Relaxed structures: Pt2Ni3

In Pt2Ni3, one Pt atom in 14 was replaced by Co or Pd. All runs used one cell of 35 atoms, in which the atoms and the lattice relaxed.

Pt2Ni3 (R-3m), spin-polarized, relaxed in r2SCAN:
{"group": "R-3m", "cell": {"a": 2.67, "c": 31.267}, "sites": [["Ni", "3a", 0, 0, 0], ["Ni", "6c", 0, 0, 0.1966], ["Pt", "6c", 0, 0, 0.4012]]}

Co substituting for Pt in Pt2Ni3 (R-3m), 1 in 14, spin-polarized, relaxed in PBEsol:
{"group": "R3", "cell": {"a": 6.977, "c": 30.994}, "sites": [["Co", "3a", 0, 0, 0.4561], ["Ni", "3a", 0, 0, 0.0546], ["Ni", "3a", 0, 0, 0.6603], ["Ni", "3a", 0, 0, 0.8565], ["Ni", "9b", 0.0467, 0.2306, 0.5226], ["Ni", "9b", 0.0481, 0.2386, 0.3272], ["Ni", "9b", 0.0487, 0.238, 0.721], ["Ni", "9b", 0.1419, 0.713, 0.6606], ["Ni", "9b", 0.1441, 0.7154, 0.8568], ["Ni", "9b", 0.1495, 0.7134, 0.0551], ["Pt", "3a", 0, 0, 0.2586], ["Pt", "9b", 0.0473, 0.2379, 0.9249], ["Pt", "9b", 0.0505, 0.2435, 0.1225], ["Pt", "9b", 0.1404, 0.7172, 0.4557], ["Pt", "9b", 0.1428, 0.7144, 0.2583]]}

Co substituting for Pt in Pt2Ni3 (R-3m), 1 in 14, spin-polarized, relaxed in r2SCAN:
{"group": "R3", "cell": {"a": 7.032, "c": 31.26}, "sites": [["Co", "3a", 0, 0, 0.0271], ["Ni", "3a", 0, 0, 0.2319], ["Ni", "3a", 0, 0, 0.4278], ["Ni", "3a", 0, 0, 0.6259], ["Ni", "9b", 0.0466, 0.2304, 0.0942], ["Ni", "9b", 0.0479, 0.2381, 0.2922], ["Ni", "9b", 0.0488, 0.2388, 0.8986], ["Ni", "9b", 0.1415, 0.7129, 0.2321], ["Ni", "9b", 0.1436, 0.7149, 0.4282], ["Ni", "9b", 0.1497, 0.7142, 0.6263], ["Pt", "3a", 0, 0, 0.8299], ["Pt", "9b", 0.0475, 0.2379, 0.4964], ["Pt", "9b", 0.0499, 0.2439, 0.6942], ["Pt", "9b", 0.1395, 0.7169, 0.0274], ["Pt", "9b", 0.1427, 0.7142, 0.8295]]}

Pd substituting for Pt in Pt2Ni3 (R-3m), 1 in 14, spin-polarized, relaxed in PBEsol:
{"group": "R3", "cell": {"a": 7.007, "c": 31.036}, "sites": [["Ni", "3a", 0, 0, 0.2318], ["Ni", "3a", 0, 0, 0.4285], ["Ni", "3a", 0, 0, 0.6255], ["Ni", "9b", 0.0462, 0.2381, 0.2922], ["Ni", "9b", 0.0475, 0.2373, 0.8984], ["Ni", "9b", 0.0478, 0.2388, 0.0952], ["Ni", "9b", 0.1416, 0.7146, 0.6254], ["Ni", "9b", 0.1417, 0.7133, 0.4284], ["Ni", "9b", 0.1434, 0.7151, 0.2318], ["Pd", "3a", 0, 0, 0.027], ["Pt", "3a", 0, 0, 0.8298], ["Pt", "9b", 0.0478, 0.2386, 0.6939], ["Pt", "9b", 0.0478, 0.2382, 0.4967], ["Pt", "9b", 0.1425, 0.7144, 0.0272], ["Pt", "9b", 0.143, 0.7143, 0.8299]]}

Pd substituting for Pt in Pt2Ni3 (R-3m), 1 in 14, spin-polarized, relaxed in r2SCAN:
{"group": "R3", "cell": {"a": 7.062, "c": 31.307}, "sites": [["Ni", "3a", 0, 0, 0.143], ["Ni", "3a", 0, 0, 0.3395], ["Ni", "3a", 0, 0, 0.946], ["Ni", "9b", 0.0467, 0.8086, 0.8097], ["Ni", "9b", 0.0482, 0.8087, 0.6128], ["Ni", "9b", 0.0484, 0.8101, 0.0063], ["Ni", "9b", 0.1409, 0.4284, 0.9459], ["Ni", "9b", 0.1429, 0.4285, 0.143], ["Ni", "9b", 0.1435, 0.4293, 0.3396], ["Pd", "3a", 0, 0, 0.5441], ["Pt", "3a", 0, 0, 0.7418], ["Pt", "9b", 0.0476, 0.8096, 0.4084], ["Pt", "9b", 0.0477, 0.8091, 0.2106], ["Pt", "9b", 0.1424, 0.4281, 0.5439], ["Pt", "9b", 0.1429, 0.4285, 0.7417]]}
